Relaxed structures: Zr2Ta2MoC5

In Zr2Ta2MoC5, one C atom in 15 (site 2 of 5) was replaced by B, Ge or Se. All runs used one cell of 30 atoms, in which the atoms and the lattice relaxed.

Zr2Ta2MoC5 (Imm2), relaxed in HSE06:
{"group": "Imm2", "cell": {"a": 3.187, "b": 4.512, "c": 15.95}, "sites": [["C", "2b", 0, 0.5, 0.1984], ["C", "2b", 0, 0.5, 0.3956], ["C", "2b", 0, 0.5, 0.6005], ["C", "2b", 0, 0.5, 0.8048], ["C", "2b", 0, 0.5, 0.9999], ["Mo", "2a", 0, 0, 0.7994], ["Ta", "2a", 0, 0, 0.3987], ["Ta", "2a", 0, 0, 0.6016], ["Zr", "2a", 0, 0, 0.2038], ["Zr", "2a", 0, 0, 0.9972]]}

Zr2Ta2MoC5 (Imm2), relaxed in HSE12:
{"group": "Imm2", "cell": {"a": 3.184, "b": 4.507, "c": 15.935}, "sites": [["C", "2a", 0, 0, 0.0001], ["C", "2a", 0, 0, 0.1952], ["C", "2a", 0, 0, 0.3995], ["C", "2a", 0, 0, 0.6043], ["C", "2a", 0, 0, 0.8017], ["Mo", "2b", 0, 0.5, 0.2006], ["Ta", "2b", 0, 0.5, 0.3983], ["Ta", "2b", 0, 0.5, 0.6014], ["Zr", "2b", 0, 0.5, 0.0028], ["Zr", "2b", 0, 0.5, 0.7961]]}

B substituting for C (site 2 of 5) in Zr2Ta2MoC5 (Imm2), 1 in 15, relaxed in r2SCAN:
30
Lattice="3.2078 4.5545 0 6.4128 -4.5526 0 -1.6039 -2.2773 -8.0231" pbc="T T T"
C 4.809 -4.553 -8.009
C 1.605 -4.546 -8.018
C 1.601 -0.007 -8.018
Ta 3.209 -4.567 -6.399
Ta 6.41 -4.539 -6.399
C 0.004 -2.283 -6.403
C 3.202 -2.271 -6.403
C 6.413 -2.276 -6.409
Ta 3.207 0.001 -6.404
C 1.609 0.002 -4.854
C 4.805 -0.001 -4.854
C 4.809 -4.553 -4.845
Zr 4.793 -2.27 -4.764
Zr 1.621 2.272 -4.764
Zr 1.603 -2.277 -4.734
Mo 6.395 -4.421 -3.234
Mo 6.432 -0.131 -3.234
Mo 3.207 0.001 -3.191
C 3.197 -2.3 -3.116
C 6.413 -2.276 -3.147
C 3.217 2.301 -3.116
C 1.604 -0.007 -1.674
C 4.809 0.008 -1.674
B 8.017 0.002 -1.72
Ta 4.781 -2.214 -1.622
Ta 1.632 2.215 -1.622
Ta 4.811 2.278 -1.626
Zr 0.012 0.008 -0.037
Zr 3.207 0.001 -0.019
Zr 6.402 -0.007 -0.037

B substituting for C (site 2 of 5) in Zr2Ta2MoC5 (Imm2), 1 in 15, relaxed in PBEsol (doubtful: it relaxed to a cell whose proportions differ from the given one's by over 8%):
30
Lattice="3.1842 4.5142 0 6.3657 -4.5123 0 -1.5921 -2.2571 -7.9731" pbc="T T T"
C 1.591 -4.509 -7.971
C 4.774 -4.513 -7.969
C 1.592 -0.003 -7.971
Ta 3.185 -4.519 -6.367
Ta 6.363 -4.506 -6.367
C 0.002 -2.257 -6.364
C 3.18 -2.256 -6.364
C 6.366 -2.256 -6.366
Ta 3.183 0.001 -6.366
C 4.774 -4.513 -4.8
C 1.599 0.001 -4.807
C 4.767 0 -4.807
Zr 1.591 -2.256 -4.723
Zr 4.771 -2.257 -4.73
Zr 1.596 2.258 -4.73
Mo 6.376 -4.469 -3.218
Mo 3.183 0.001 -3.192
Mo 6.356 -0.042 -3.218
C 3.178 -2.265 -3.11
C 6.366 -2.256 -3.121
C 3.189 2.267 -3.11
C 1.592 -0.01 -1.664
C 4.775 0.011 -1.664
B 7.958 0.002 -1.706
Ta 4.769 -2.207 -1.605
Ta 1.598 2.208 -1.605
Ta 4.775 2.258 -1.604
Zr 0.012 0.001 -0.024
Zr 3.183 0.001 -0.032
Zr 6.354 0 -0.024

B substituting for C (site 2 of 5) in Zr2Ta2MoC5 (Imm2), 1 in 15, relaxed in HSE06:
30
Lattice="3.1925 4.5433 0 6.3831 -4.542 0 -1.5962 -2.2716 -7.9806" pbc="T T T"
C 1.6 -4.532 -7.969
C 4.787 -4.542 -7.958
C 1.591 -0.011 -7.969
Ta 3.199 -4.559 -6.361
Ta 6.376 -4.526 -6.361
C 0.005 -2.28 -6.369
C 3.186 -2.262 -6.369
C 6.383 -2.271 -6.38
Ta 3.192 0 -6.362
C 4.787 -4.542 -4.816
C 1.602 0.002 -4.821
C 4.782 -0.002 -4.821
Zr 1.596 -2.271 -4.695
Zr 4.765 -2.262 -4.739
Zr 1.619 2.262 -4.739
Mo 6.357 -4.364 -3.232
Mo 6.41 -0.177 -3.232
Mo 3.192 0 -3.156
C 3.182 -2.315 -3.098
C 6.383 -2.271 -3.141
C 3.202 2.316 -3.098
C 1.595 -0.008 -1.666
C 4.789 0.009 -1.666
B 7.98 0.001 -1.719
Ta 4.75 -2.192 -1.618
Ta 1.634 2.192 -1.618
Ta 4.788 2.272 -1.625
Zr 0.012 0.009 -0.049
Zr 3.192 0 -0.011
Zr 6.372 -0.008 -0.049

B substituting for C (site 2 of 5) in Zr2Ta2MoC5 (Imm2), 1 in 15, relaxed in HSE12:
30
Lattice="3.1885 4.5426 0 6.3771 -4.5426 0 -1.5943 -2.2713 -7.9728" pbc="T T T"
C 1.6 -4.529 -7.958
C 1.588 -0.013 -7.958
C 4.783 -4.543 -7.945
Ta 3.198 -4.561 -6.351
Ta 6.368 -4.525 -6.351
C 0.006 -2.282 -6.363
C 3.183 -2.26 -6.363
C 6.377 -2.271 -6.376
Ta 3.189 0 -6.355
C 4.783 -4.543 -4.816
C 1.6 0.003 -4.82
C 4.777 -0.003 -4.82
Zr 1.594 -2.271 -4.685
Zr 4.757 -2.259 -4.734
Zr 1.62 2.259 -4.734
Mo 6.342 -4.342 -3.232
Mo 6.412 -0.201 -3.232
C 3.178 -2.326 -3.092
C 6.377 -2.271 -3.139
Mo 3.189 0 -3.147
C 3.199 2.326 -3.092
C 1.592 -0.009 -1.664
C 4.785 0.009 -1.664
B 7.971 0 -1.718
Ta 4.738 -2.185 -1.618
Ta 1.639 2.185 -1.618
Ta 4.783 2.271 -1.63
Zr 0.011 0.01 -0.055
Zr 6.366 -0.01 -0.055
Zr 3.189 0 -0.006

Ge substituting for C (site 2 of 5) in Zr2Ta2MoC5 (Imm2), 1 in 15, relaxed in r2SCAN:
30
Lattice="3.2603 4.6455 0 6.4633 -4.6049 0 -1.6302 -2.3227 -8.0744" pbc="T T T"
Zr 1.611 -2.309 -8.067
C 1.612 -4.602 -8.046
C 4.843 -4.612 -8.027
Zr -1.574 -2.333 -8.033
Zr 4.796 -2.285 -8.033
C 1.61 -0.016 -8.046
Ta 3.23 -4.644 -6.479
Ta 6.455 -4.579 -6.479
C 6.473 -2.289 -6.461
C 0.003 -2.305 -6.425
C 3.219 -2.314 -6.425
Ta 3.241 0.014 -6.416
C 4.843 -4.612 -4.874
C 1.674 0.004 -4.916
C 4.809 0.023 -4.916
Zr 4.806 -2.353 -4.776
Zr 1.611 -2.309 -4.761
Zr 1.676 2.38 -4.776
Mo 6.15 -0.234 -3.366
Mo 0.332 0.261 -3.366
C 6.473 -2.289 -3.169
Mo 3.241 0.014 -3.176
C 3.212 -2.344 -3.11
C 3.271 2.371 -3.11
Ge 8.103 0.034 -1.942
C 1.623 -0.046 -1.664
C 4.859 0.073 -1.664
Ta 4.825 -2.094 -1.589
Ta 1.658 2.121 -1.589
Ta 4.871 2.336 -1.636

Ge substituting for C (site 2 of 5) in Zr2Ta2MoC5 (Imm2), 1 in 15, relaxed in PBEsol (doubtful: it relaxed to a cell whose proportions differ from the given one's by over 8%):
30
Lattice="3.2374 4.6053 0 6.4167 -4.5643 0 -1.6187 -2.3026 -8.019" pbc="T T T"
C 1.6 -4.566 -7.996
C 4.808 -4.571 -7.977
Zr -1.565 -2.314 -7.97
Zr 1.599 -2.289 -8.017
Zr 4.763 -2.264 -7.97
C 1.599 -0.012 -7.996
Ta 3.203 -4.594 -6.43
Ta 6.413 -4.548 -6.43
C 0.003 -2.279 -6.381
C 3.195 -2.299 -6.381
C 6.426 -2.268 -6.41
Ta 3.218 0.014 -6.386
C 1.67 0.002 -4.882
C 4.766 0.026 -4.882
C 4.808 -4.571 -4.797
Zr 1.599 -2.289 -4.739
Zr 4.783 -2.327 -4.742
Zr 8.07 -2.21 -4.742
Mo 6.107 -0.183 -3.355
Mo 0.329 0.21 -3.355
Mo 3.218 0.014 -3.171
C 3.196 -2.329 -3.094
C 6.426 -2.268 -3.137
C 3.24 2.356 -3.094
Ge 8.045 0.034 -1.926
C 1.611 -0.051 -1.657
C 4.825 0.079 -1.657
Ta 4.808 -2.069 -1.574
Ta 1.629 2.096 -1.574
Ta 4.837 2.316 -1.617

Ge substituting for C (site 2 of 5) in Zr2Ta2MoC5 (Imm2), 1 in 15, relaxed in HSE06:
30
Lattice="3.2487 4.6302 0 6.4303 -4.5828 0 -1.6243 -2.3151 -8.0338" pbc="T T T"
C 1.602 -4.581 -8.001
C 4.817 -4.591 -7.981
Zr -1.57 -2.323 -8
Zr 1.602 -2.299 -8.029
Zr 4.774 -2.275 -8
C 1.602 -0.018 -8.001
Ta 3.211 -4.624 -6.441
Ta 6.423 -4.558 -6.441
C 0.002 -2.297 -6.395
C 3.202 -2.302 -6.395
C 6.441 -2.276 -6.43
Ta 3.226 0.016 -6.385
C 1.667 0.005 -4.888
C 4.785 0.027 -4.888
C 4.817 -4.591 -4.826
Zr 4.78 -2.339 -4.752
Zr 1.673 2.371 -4.752
Zr 1.602 -2.299 -4.731
Mo 6.12 -0.247 -3.354
Mo 0.332 0.278 -3.354
C 6.441 -2.276 -3.163
Mo 3.226 0.016 -3.155
C 3.199 -2.346 -3.093
C 3.254 2.378 -3.093
Ge 8.066 0.04 -1.954
C 1.612 -0.045 -1.658
C 4.841 0.077 -1.658
Ta 4.803 -2.082 -1.579
Ta 1.65 2.113 -1.579
Ta 4.851 2.331 -1.629

Ge substituting for C (site 2 of 5) in Zr2Ta2MoC5 (Imm2), 1 in 15, relaxed in HSE12:
30
Lattice="3.246 4.6279 0 6.4235 -4.5794 0 -1.623 -2.314 -8.026" pbc="T T T"
C 1.6 -4.577 -7.991
C 4.812 -4.587 -7.97
Zr -1.569 -2.322 -7.996
Zr 1.6 -2.298 -8.022
Zr 4.769 -2.274 -7.996
C 1.601 -0.019 -7.991
Ta 3.207 -4.622 -6.434
Ta 6.416 -4.553 -6.434
C 0.002 -2.297 -6.39
C 3.199 -2.298 -6.39
C 6.435 -2.274 -6.426
Ta 3.223 0.016 -6.378
C 1.663 0.005 -4.884
C 4.783 0.027 -4.884
C 4.812 -4.587 -4.825
Zr 1.6 -2.298 -4.723
Zr 4.772 -2.336 -4.747
Zr 1.674 2.369 -4.747
Mo 6.117 -0.256 -3.35
Mo 0.33 0.289 -3.35
C 6.435 -2.274 -3.164
C 3.195 -2.349 -3.089
Mo 3.223 0.016 -3.148
C 3.251 2.382 -3.089
Ge 8.058 0.04 -1.954
C 1.608 -0.045 -1.655
C 4.838 0.078 -1.655
Ta 4.795 -2.08 -1.58
Ta 1.652 2.113 -1.58
Ta 4.846 2.33 -1.63

Se substituting for C (site 2 of 5) in Zr2Ta2MoC5 (Imm2), 1 in 15, relaxed in r2SCAN:
30
Lattice="3.2407 4.6255 0 6.4683 -4.6163 0 -1.6203 -2.3127 -8.1219" pbc="T T T"
C 1.638 -4.611 -8.106
C 4.85 -4.618 -8.094
Zr 1.616 -2.31 -8.115
C 1.594 -0.008 -8.106
Zr 4.778 -2.258 -8.015
Zr 1.695 2.264 -8.015
Ta 3.253 -4.617 -6.556
Ta 6.447 -4.618 -6.556
C 0.013 -2.285 -6.464
C 3.219 -2.334 -6.464
C 6.47 -2.305 -6.495
Ta 3.236 0.003 -6.406
C 4.85 -4.618 -4.913
C 1.679 0.009 -4.941
C 4.794 -0.002 -4.941
Zr 4.844 -2.363 -4.791
Zr 1.616 -2.31 -4.832
Zr 8.097 -2.247 -4.791
Mo 0.349 0.023 -3.432
Mo 6.124 -0.016 -3.432
Mo 3.236 0.003 -3.204
C 3.239 -2.334 -3.135
C 6.47 -2.305 -3.132
C 3.233 2.341 -3.135
Se 8.091 0.008 -1.865
C 1.62 -0.09 -1.672
C 4.853 0.096 -1.672
Ta 4.857 2.316 -1.656
Ta 4.882 -2.022 -1.629
Ta 1.591 2.028 -1.629

Se substituting for C (site 2 of 5) in Zr2Ta2MoC5 (Imm2), 1 in 15, relaxed in PBEsol (doubtful: it relaxed to a cell whose proportions differ from the given one's by over 8%):
30
Lattice="3.2185 4.5866 0 6.4225 -4.5763 0 -1.6093 -2.2933 -8.0622" pbc="T T T"
C 1.622 -4.573 -8.054
Zr 1.604 -2.29 -8.059
C 1.587 -0.007 -8.054
C 4.816 -4.578 -8.032
Zr 4.748 -2.249 -7.96
Zr 1.679 2.255 -7.96
Ta 3.223 -4.578 -6.492
Ta 6.408 -4.578 -6.492
C 0.013 -2.27 -6.416
C 3.196 -2.309 -6.416
C 6.425 -2.285 -6.439
Ta 3.214 0.003 -6.386
C 1.673 0.006 -4.905
C 4.754 0.001 -4.905
C 4.816 -4.578 -4.832
Zr 1.604 -2.29 -4.804
Zr 4.81 -2.331 -4.759
Zr 8.039 -2.238 -4.759
Mo 0.328 0.01 -3.412
Mo 6.099 -0.003 -3.412
Mo 3.214 0.003 -3.197
C 3.218 -2.316 -3.118
C 6.425 -2.285 -3.112
C 3.209 2.323 -3.118
Se 8.034 0.009 -1.861
C 1.607 -0.084 -1.668
C 4.821 0.091 -1.668
Ta 4.847 -2.017 -1.594
Ta 1.58 2.024 -1.594
Ta 4.823 2.297 -1.64

Se substituting for C (site 2 of 5) in Zr2Ta2MoC5 (Imm2), 1 in 15, relaxed in HSE06:
30
Lattice="3.2256 4.606 0 6.4388 -4.5972 0 -1.6128 -2.303 -8.0792" pbc="T T T"
C 1.63 -4.594 -8.062
C 1.588 -0.006 -8.062
C 4.828 -4.599 -8.05
Zr 4.758 -2.25 -7.98
Zr 1.685 2.256 -7.98
Ta 3.237 -4.597 -6.516
Ta 6.42 -4.601 -6.516
C 6.441 -2.296 -6.461
C 0.011 -2.272 -6.432
C 3.206 -2.328 -6.432
Ta 3.221 0.003 -6.371
C 4.828 -4.599 -4.885
C 1.673 0.009 -4.912
C 4.77 -0.003 -4.912
Zr 1.609 -2.3 -4.802
Zr 4.824 -2.349 -4.763
Zr 8.057 -2.242 -4.763
Mo 0.354 0.011 -3.407
Mo 6.089 -0.006 -3.407
Mo 3.221 0.003 -3.189
C 3.229 -2.325 -3.122
C 6.441 -2.296 -3.116
C 3.214 2.331 -3.122
Se 8.054 0.007 -1.872
C 1.614 -0.095 -1.661
C 4.829 0.1 -1.661
Ta 4.864 -2.013 -1.623
Ta 1.579 2.019 -1.623
Ta 4.834 2.306 -1.644
Zr 3.221 0.003 -0.003

Se substituting for C (site 2 of 5) in Zr2Ta2MoC5 (Imm2), 1 in 15, relaxed in HSE12:
30
Lattice="3.2234 4.6035 0 6.4358 -4.5957 0 -1.6117 -2.3018 -8.0702" pbc="T T T"
C 1.63 -4.593 -8.051
C 1.586 -0.005 -8.051
C 4.826 -4.597 -8.04
Zr 4.755 -2.247 -7.973
Zr 1.684 2.252 -7.973
Ta 3.235 -4.594 -6.51
Ta 6.417 -4.6 -6.51
C 6.438 -2.295 -6.455
C 0.011 -2.268 -6.426
C 3.205 -2.33 -6.426
Ta 3.22 0.003 -6.356
C 4.826 -4.597 -4.889
C 1.672 0.009 -4.908
C 4.767 -0.004 -4.908
Zr 1.608 -2.299 -4.792
Zr 4.823 -2.348 -4.756
Zr 8.053 -2.243 -4.756
Mo 0.36 0.008 -3.398
Mo 6.079 -0.002 -3.398
Mo 3.22 0.003 -3.184
C 3.23 -2.321 -3.117
C 6.438 -2.295 -3.111
C 3.209 2.327 -3.117
Se 8.049 0.006 -1.873
C 1.614 -0.098 -1.656
C 4.825 0.104 -1.656
Ta 4.863 -2.008 -1.629
Ta 1.576 2.013 -1.629
Ta 4.831 2.304 -1.64
Zr 3.22 0.003 -0.006
